Relaxed structures: W3MoO12

In W3MoO12, every W atom was replaced by Cr, Se, Te or Re. Each began in the structure of W3MoO12, and the atoms and the lattice relaxed within its symmetry.

Re3MoO12 (P4/mmm), relaxed in PBEsol (VASP) (doubtful):
{"group": "P4/mmm", "cell": {"a": 5.334, "c": 7.542}, "sites": [["Mo", "1d", 0.5, 0.5, 0.5], ["O", "2g", 0, 0, 0.2494], ["O", "2h", 0.5, 0.5, 0.2481], ["O", "4j", 0.2499, 0.2499, 0], ["O", "4k", 0.2486, 0.2486, 0.5], ["Re", "1a", 0, 0, 0], ["Re", "1b", 0, 0, 0.5], ["Re", "1c", 0.5, 0.5, 0]]}

Re3MoO12 (P4mm), held on the lattice of W3MoO12, relaxed in PBEsol (VASP):
{"group": "P4mm", "cell": {"a": 5.321, "c": 7.878}, "sites": [["Mo", "1b", 0.5, 0.5, 0.4747], ["O", "1a", 0, 0, 0.2504], ["O", "1a", 0, 0, 0.7522], ["O", "1b", 0.5, 0.5, 0.2454], ["O", "1b", 0.5, 0.5, 0.7529], ["O", "4d", 0.2486, 0.2486, 0.4997], ["O", "4d", 0.2497, 0.2497, 0.0007], ["Re", "1a", 0, 0, 0.0199], ["Re", "1a", 0, 0, 0.5214], ["Re", "1b", 0.5, 0.5, 0.9817]]}
